AuCo3In4 (P3m1)

AuCo3In4 was built from AuCu3In4 (P3m1; itself made from Cu by substitution) by replacing Cu by Co.

How was it computed?
VASP relaxed the cell in PBEsol, with PBE PAW potentials (Co, In_d, Au), a 500 eV cutoff, Gaussian smearing of 0.1 eV. A copy was also relaxed with the machine-learned potential MACE-MPA-0.

Computing times, on virtual CPUs of a shared server
Method | k-points | One run
PBEsol (VASP) | 13×13×2 | 4.4 min on 8 CPUs
MACE-MPA-0 | n/a | under 1 s on 1 CPU
One run is the wall time to compute the 8-atom cell from scratch, at fixed geometry with those k-points, plus any analysis of its bands, orbitals and charges, which differs between methods.

A machine-learned potential finds that this structure, once disturbed, distorts and gains at least 135 meV per atom. The density of states is a broadened average over interpolated bands, and can be 20% or more from the value at the Fermi level itself. Bulk AuCo3In4 was computed with parallel spins. At its relaxed geometry under PBEsol, one antiparallel start ends about 175 meV per magnetic atom higher, and no other order was tried.

What does the calculation predict?
Method | Formation energy (eV/atom) | Spin moment per atom (μB) | Volume per atom (Å³) | Density of states at E_F (states/eV per atom)
PBEsol | 0.272 | 0.52 | 17.52 | 0.89
MACE-MPA-0 | 0.258 | n/a | 18.46 | n/a

It has no band gap in PBEsol, and the states at the Fermi level are mainly Co d.

What is known of its stability?
At 0 K, MACE-MPA-0 finds almost no stiffness against one strain. In PBEsol it is unstable against its elements.

Where are the atoms?
data_AuCo3In4
_symmetry_space_group_name_H-M 'P3m1'
_symmetry_Int_Tables_number 156
_cell_length_a 3.144
_cell_length_b 3.144
_cell_length_c 16.371
_cell_angle_alpha 90
_cell_angle_beta 90
_cell_angle_gamma 120
loop_
_atom_site_label
_atom_site_fract_x
_atom_site_fract_y
_atom_site_fract_z
Co1 0 0 0.9741
Co2 0.6667 0.3333 0.3777
Co3 0.6667 0.3333 0.8931
In1 0.3333 0.6667 0.0977
In2 0 0 0.2619
In3 0 0 0.4936
In4 0 0 0.7699
Au1 0.3333 0.6667 0.6319